Crystal record: Mg3ZnSn2Si2O12 (P1)

This crystal was built from Mg2GeSiO6 (Cc; itself made from MgGeO3 by substitution) by replacing 25% of the Mg by Zn in an ordered pattern, then replacing Ge by Sn.

How was it computed?
Structure relaxed by r2SCAN in the program VASP. Also run on that structure: the hybrid HSE06@PBE (GPAW).

Computing times, on virtual CPUs of a shared Intel Xeon server
Method | k-points | One run
r2SCAN (VASP) | 3×3×4 | not given
r2SCAN (GPAW) | 3×3×4 | 31 min on 8 CPUs
LAK (VASP) | 3×3×4 | not given
HSE06@PBE (GPAW) | 2×2×2 | 5.2 min on 4 CPUs
One run is the wall time to compute the 20-atom cell from scratch, at fixed geometry with those k-points, plus any analysis of its bands, orbitals and charges, which differs between methods.

An atom moved by 1.3 Å as the cell relaxed, so its bonds may not be those that it was built with. The cell's proportions changed by 26% as it relaxed.

Where are the atoms?
The crystal is triclinic, P1 (No. 1), with a = 5.207 Å, b = 6.786 Å, c = 6.976 Å, α = 80.5°, β = 72.4°, γ = 72.0°. Its sites are O (0.417, 0.309, 0.384), (0.865, 0.700, 0.550), (0.363, 0.547, 0.699), (0.914, 0.396, 0.302), (0.265, 0.615, 0.114), (0.383, 0.879, 0.361), (0.884, 0.358, 0.874), (0.765, 0.118, 0.604), (0.886, 0.029, 0.220), (0.726, 0.805, 0.968), (0.243, 0.956, 0.806), (0.372, 0.215, 0.034); Zn (0.797, 0.096, 0.941); Mg (0.299, 0.925, 0.103), (0.785, 0.746, 0.276), (0.292, 0.266, 0.751); Si (0.752, 0.209, 0.377), (0.252, 0.381, 0.204); Sn (0.618, 0.620, 0.820), (0.120, 0.829, 0.614).

What does the calculation predict?
Property | Method and value
Band gap (eV) | r2SCAN gives 2.94, HSE06@PBE gives 4.20
Formation energy (eV/atom) | r2SCAN gives −2.482
Volume per atom (Å³) | r2SCAN gives 11.14
Harmonic-mean electron mass (m_e) | r2SCAN gives 0.390

In r2SCAN the gap is indirect; the valence edge is mainly O p and Zn d; the conduction edge is mainly Sn s and O s. The force field rigid-ion Morse has no result, as it relaxes the parent to another structure.

What is known of its stability?
At 0 K, the machine-learned potential SevenNet-l3i5+D3(BJ) finds no imaginary vibration in a supercell of 80 atoms.